Relaxed structures: Ag5Zn2Ga4

Films of Ag5Zn2Ga4 were cut with (100) or (110) faces. Each has the bulk's composition, and bare surfaces. Indices refer to the conventional cell of the ordered crystal (C2/m). The in-plane lattice was held at the bulk's, and all atoms relaxed.

Ag5Zn2Ga4 (C2/m), relaxed in PBEsol:
{"group": "C2/m", "cell": {"a": 18.433, "b": 3.025, "c": 6.491, "beta": 93.85}, "sites": [["Ag", "2a", 0, 0, 0], ["Ag", "4i", 0.1326, 0.5, 0.0277], ["Ag", "4i", 0.1821, 0.5, 0.4782], ["Ga", "4i", 0.0433, 0.5, 0.3375], ["Ga", "4i", 0.229, 0, 0.8238], ["Zn", "4i", 0.0851, 0, 0.6822]]}

The (100) surface of Ag5Zn2Ga4 (C2/m), 9.2 Å film, relaxed in r2SCAN:
11
Lattice="3.0866 0 0 0 6.511 0 0 0 21.4216" pbc="T T F"
Ga 1.543 5.587 6.495
Ag 0 3.482 7.385
Ag 0 0.656 8.126
Zn 1.543 4.958 9.149
Ga 0 2.759 9.942
Ag 1.543 0.623 10.711
Ga 0 4.997 11.48
Zn 1.543 2.799 12.272
Ag 0 0.59 13.296
Ag 0 4.275 14.037
Ga 1.543 2.169 14.926

The (100) surface of Ag5Zn2Ga4 (C2/m), 9.2 Å film, relaxed in PBEsol:
11
Lattice="3.0243 0 0 0 6.4914 0 0 0 21.4216" pbc="T T F"
Ga 1.512 5.549 6.491
Ag 0 3.453 7.398
Ag 0 0.651 8.134
Zn 1.512 4.964 9.143
Ga 0 2.742 9.929
Ag 1.512 0.621 10.711
Ga 0 4.992 11.492
Zn 1.512 2.77 12.278
Ag 0 0.591 13.288
Ag 0 4.28 14.024
Ga 1.512 2.184 14.931

The (110) surface of Ag5Zn2Ga4 (C2/m), 9.0 Å film, relaxed in r2SCAN:
33
Lattice="6.511 -0.0289 0 -0.6644 9.3459 0 0 0 21.6954" pbc="T T F"
Ag 5.783 7.469 6.963
Ga 5.183 4.908 7.082
Ag 3.134 6.681 7.114
Ga 3.666 9.243 7.166
Zn 4.756 2.476 7.421
Ag 0.149 0.76 7.924
Ga 0.867 5.823 8.292
Zn 1.479 8.44 8.268
Ga 2.507 1.687 8.497
Ag 3.008 4.273 8.61
Ag 0.333 3.317 9.003
Ag 5.728 7.734 9.779
Ga 4.141 0.067 10.14
Ga 5.149 5.191 10.146
Ag 2.935 6.816 10.052
Zn 4.509 2.654 10.312
Ag -0.004 0.984 10.848
Zn 1.329 8.632 11.383
Ga 0.689 6.095 11.549
Ga 2.361 1.873 11.555
Ag 2.903 4.47 11.643
Ag 0.11 3.552 11.916
Ag 5.505 7.969 12.693
Ag 2.83 7.013 13.086
Ga 3.995 0.253 13.199
Zn 4.358 2.846 13.428
Ga 4.971 5.463 13.403
Ag 6.353 1.18 13.771
Zn 1.082 8.81 14.275
Ga 2.171 2.043 14.53
Ag 2.704 4.605 14.582
Ga 0.655 6.378 14.613
Ag 0.055 3.817 14.733

The (110) surface of Ag5Zn2Ga4 (C2/m), 9.0 Å film, relaxed in PBEsol:
33
Lattice="6.4914 0.0008 0 -0.6199 9.3196 0 0 0 21.6954" pbc="T T F"
Ag 5.73 7.38 7.03
Ga 5.095 4.843 7.187
Ag 3.092 6.577 7.169
Ga 3.639 9.121 7.194
Zn 4.636 2.388 7.544
Ag 0.047 0.676 7.987
Zn 1.436 8.364 8.237
Ga 0.853 5.748 8.367
Ga 2.373 1.631 8.579
Ag 2.949 4.189 8.717
Ag 0.246 3.268 8.989
Ag 5.735 7.705 9.818
Ag 2.955 6.802 10.024
Ga 4.168 0.057 10.105
Ga 5.112 5.192 10.189
Zn 4.493 2.642 10.406
Ag 0 0.982 10.848
Zn 1.379 8.642 11.289
Ga 0.76 6.092 11.506
Ga 2.324 1.907 11.59
Ag 2.917 4.482 11.672
Ag 0.136 3.579 11.877
Ag 5.626 8.016 12.706
Ag 2.923 7.095 12.978
Ga 4.119 0.334 13.117
Ga 5.019 5.537 13.329
Zn 4.436 2.92 13.458
Ag -0.046 1.288 13.708
Zn 1.236 8.897 14.151
Ga 2.233 2.163 14.501
Ag 2.78 4.707 14.526
Ga 0.776 6.442 14.509
Ag 0.142 3.904 14.666
